NbMoAs2 (P3m1)

The starting structure is that of MoN (P6_3/mmc), with half of the Mo replaced by Nb and N replaced by As in one ordered arrangement.

Our DFT code relaxed the cell in PBEsol, with our DFT code's soft PAW datasets, plane waves to 420 eV, Gaussian smearing of 0.1 eV. A copy was also relaxed with the hybrid HSE06 (our DFT code) and the machine-learned potential PET-OMat-S.

Computing times, on virtual CPUs of a shared AMD EPYC server
Method | k-points | One run
PBEsol (our DFT code) | 13×13×3 | 57 s on 1 CPU
r2SCAN (our DFT code) | 13×13×3 | 94 s on 1 CPU
mBEEF (VASP) | 13×13×3 | not given
HSE06 (our DFT code) | 11×11×3 | 61 s on 8 CPUs
HSE12s (our DFT code) | 11×11×3 | 62 s on 8 CPUs
PET-OMat-S | n/a | under 1 s on 1 CPU
One run is the wall time to compute the 8-atom cell from scratch, at fixed geometry with those k-points, plus any analysis of its bands, orbitals and charges, which differs between methods.

The resistivity is only the part that phonons cause in a perfect, ordered crystal, by the Boltzmann equation with harmonic phonons and no thermal expansion. In tests, half of 74 compounds measured 1.1 to 2 times r2SCAN's value, or 1.2 to 2.1 times PBEsol's, in part from their defects. A quarter measured more, carbides often several times as much, and a few about a third less than was computed. The mean over directions is the inverse of the mean conductivity, and is near a polycrystal's value. HSE06 tends to make a metal's bands too wide and its moments too large, so a GGA is often nearer to measurement.

The crystal is trigonal (P3m1). Its primitive cell in fractional coordinates:
a, b, c = 3.336, 3.336, 13.635 Å; α, β, γ = 90°, 90°, 120°
As 0.3333 0.6667 0.3813
As 0.6667 0.3333 0.6257
As 0.6667 0.3333 0.8671
As 0.3333 0.6667 0.1255
Nb 0 0 0.2539
Nb 0 0 0.9967
Mo 0 0 0.7459
Mo 0 0 0.5038

Property | PBEsol | HSE06 | PET-OMat-S
Formation energy (eV/atom) | −0.487 | −0.542 | −0.401
Volume per atom (Å³) | 16.43 | 16.48 | 17.04
Resistivity from phonons at 300 K (mean over directions), in μΩ cm | 42.1 | n/a | n/a
Bulk modulus (GPa) | 186 | n/a | 163

It has no band gap in PBEsol, and the states at the Fermi level are mainly Nb d and Mo d. It has none in HSE06 or HSE12s either.

At 0 K, PBEsol finds no imaginary vibration in a supercell of 400 atoms, though r2SCAN in our DFT code finds an imaginary vibration in a supercell of 256 atoms, which may only come from too few k-points.